Relaxed structures: ZnGeP2

In ZnGeP2, one Zn atom in 8 was replaced by Nb or Ir. All runs used one cell of 32 atoms, in which the atoms and the lattice relaxed.

Nb substituting for Zn in ZnGeP2 (I-42d), 1 in 8, spin-polarized, relaxed in r2SCAN (VASP):
{"group": "I-4", "cell": {"a": 7.744, "c": 21.502}, "sites": [["Ge", "4e", 0, 0, 0.2497], ["Ge", "4f", 0, 0.5, 0.0007], ["Ge", "8g", 0.2479, 0.2515, 0.8765], ["Nb", "2c", 0, 0.5, 0.25], ["P", "8g", 0.0001, 0.2532, 0.5617], ["P", "8g", 0.0023, 0.2464, 0.3145], ["P", "8g", 0.0024, 0.7486, 0.0622], ["P", "8g", 0.0044, 0.2481, 0.8125], ["Zn", "2a", 0, 0, 0], ["Zn", "2b", 0, 0, 0.5], ["Zn", "2d", 0, 0.5, 0.75], ["Zn", "8g", 0.2451, 0.7513, 0.8753]]}

Nb substituting for Zn in ZnGeP2 (I-42d), 1 in 8, spin-polarized, relaxed in PBEsol (Quantum ESPRESSO):
{"group": "I-4", "cell": {"a": 7.698, "c": 21.495}, "sites": [["Ge", "4e", 0, 0, 0.2491], ["Ge", "4f", 0, 0.5, 0.0008], ["Ge", "8g", 0.2479, 0.2519, 0.8766], ["Nb", "2c", 0, 0.5, 0.25], ["P", "8g", 0.0011, 0.2475, 0.3143], ["P", "8g", 0.0011, 0.75, 0.0622], ["P", "8g", 0.0021, 0.2519, 0.5616], ["P", "8g", 0.0029, 0.2499, 0.8126], ["Zn", "2a", 0, 0, 0], ["Zn", "2b", 0, 0, 0.5], ["Zn", "2d", 0, 0.5, 0.75], ["Zn", "8g", 0.2452, 0.7519, 0.8755]]}

Ir substituting for Zn in ZnGeP2 (I-42d), 1 in 8, spin-polarized, relaxed in r2SCAN (VASP):
{"group": "I-4", "cell": {"a": 7.729, "c": 21.254}, "sites": [["Ge", "4e", 0, 0, 0.2488], ["Ge", "4f", 0, 0.5, 0.5009], ["Ge", "8g", 0.2462, 0.2511, 0.3735], ["Ir", "2c", 0, 0.5, 0.25], ["P", "8g", 0.0022, 0.75, 0.5635], ["P", "8g", 0.0025, 0.745, 0.3079], ["P", "8g", 0.0031, 0.7469, 0.0626], ["P", "8g", 0.0034, 0.2483, 0.8127], ["Zn", "2a", 0, 0, 0], ["Zn", "2b", 0, 0, 0.5], ["Zn", "2d", 0, 0.5, 0.75], ["Zn", "8g", 0.2481, 0.2492, 0.1253]]}

Ir substituting for Zn in ZnGeP2 (I-42d), 1 in 8, spin-polarized, relaxed in PBEsol (Quantum ESPRESSO):
{"group": "I-4", "cell": {"a": 7.698, "c": 21.191}, "sites": [["Ge", "4e", 0, 0, 0.249], ["Ge", "4f", 0, 0.5, 0.5009], ["Ge", "8g", 0.2456, 0.2512, 0.3735], ["Ir", "2c", 0, 0.5, 0.25], ["P", "8g", 0.001, 0.7512, 0.5635], ["P", "8g", 0.0019, 0.7481, 0.0626], ["P", "8g", 0.0025, 0.2496, 0.8127], ["P", "8g", 0.0045, 0.744, 0.308], ["Zn", "2a", 0, 0, 0], ["Zn", "2b", 0, 0, 0.5], ["Zn", "2d", 0, 0.5, 0.75], ["Zn", "8g", 0.2481, 0.2489, 0.1254]]}
